Relaxed structures: Cd4SSe2Te

In Cd4SSe2Te at 2 GPa, every Cd atom was replaced by Mg, Mn or Hg. Each began in the structure of Cd4SSe2Te, and the atoms and the lattice relaxed at 2 GPa within its symmetry.

Cd4SSe2Te (Pmm2), at 2 GPa, relaxed in PBEsol (VASP):
{"group": "Pmm2", "cell": {"a": 4.282, "b": 8.584, "c": 6.029}, "sites": [["Cd", "1c", 0.5, 0, 0.4645], ["Cd", "1d", 0.5, 0.5, 0.5276], ["Cd", "2g", 0, 0.2688, 0.0027], ["S", "1b", 0, 0.5, 0.7487], ["Se", "2h", 0.5, 0.2639, 0.2511], ["Te", "1a", 0, 0, 0.7516]]}

Mg4SSe2Te (Pmm2), at 2 GPa, relaxed in PBEsol (VASP):
{"group": "Pmm2", "cell": {"a": 4.187, "b": 8.437, "c": 5.822}, "sites": [["Mg", "1c", 0.5, 0, 0.4563], ["Mg", "1d", 0.5, 0.5, 0.5296], ["Mg", "2g", 0, 0.2739, 0.0042], ["S", "1b", 0, 0.5, 0.748], ["Se", "2h", 0.5, 0.2663, 0.2517], ["Te", "1a", 0, 0, 0.7541]]}

Mn4SSe2Te (Pmm2), at 2 GPa, spin-polarized, relaxed in PBEsol (VASP):
{"group": "Pmm2", "cell": {"a": 4.011, "b": 8.152, "c": 5.704}, "sites": [["Mn", "1c", 0.5, 0, 0.458], ["Mn", "1d", 0.5, 0.5, 0.5282], ["Mn", "2g", 0, 0.2773, 0.0026], ["S", "1b", 0, 0.5, 0.7445], ["Se", "2h", 0.5, 0.2646, 0.2525], ["Te", "1a", 0, 0, 0.759]]}

Hg4SSe2Te (Pmm2), at 2 GPa, relaxed in PBEsol (VASP):
{"group": "Pmm2", "cell": {"a": 4.309, "b": 8.625, "c": 6.09}, "sites": [["Hg", "1c", 0.5, 0, 0.4619], ["Hg", "1d", 0.5, 0.5, 0.5327], ["Hg", "2g", 0, 0.2645, 0.0018], ["S", "1b", 0, 0.5, 0.7518], ["Se", "2h", 0.5, 0.2647, 0.2512], ["Te", "1a", 0, 0, 0.7476]]}
